Relaxed structures: ZrNCl

In a sheet of ZrNCl, every Cl atom was replaced by Br or I. Each began in the structure of ZrNCl, and the atoms and the in-plane lattice relaxed within its symmetry.

A sheet of ZrNCl, relaxed in PBEsol (GPAW):
6
Lattice="1.7911 3.1023 0 -3.5823 0 0 0 0 19.2175" pbc="T T F"
Cl -1.791 1.034 6.524
Zr 0 0 8.309
N 0 2.068 8.757
N 0 0 10.461
Zr 0 2.068 10.909
Cl -1.791 1.034 12.694

A sheet of ZrNBr, relaxed in PBEsol (GPAW):
6
Lattice="1.8079 3.1314 0 -3.6158 0 0 0 0 19.3397" pbc="T T F"
Br -1.808 1.044 6.417
Zr 0 0 8.38
N 0 2.088 8.81
N 0 0 10.53
Zr 0 2.088 10.96
Br -1.808 1.044 12.923

A sheet of ZrNI, relaxed in PBEsol (GPAW):
6
Lattice="1.8455 3.1964 0 -3.6909 0 0 0 0 19.5984" pbc="T T F"
I -1.845 1.065 6.347
Zr 0 0 8.534
N 0 2.131 8.93
N 0 0 10.668
Zr 0 2.131 11.064
I -1.845 1.065 13.252

A sheet of ZrNBr, held on the lattice of ZrNCl, relaxed in PBEsol (GPAW):
6
Lattice="1.791 3.1021 0 -3.582 0 0 0 0 19.2175" pbc="T T F"
Br -1.791 1.034 6.331
Zr 0 0 8.305
N 0 2.068 8.746
N 0 0 10.472
Zr 0 2.068 10.912
Br -1.791 1.034 12.887
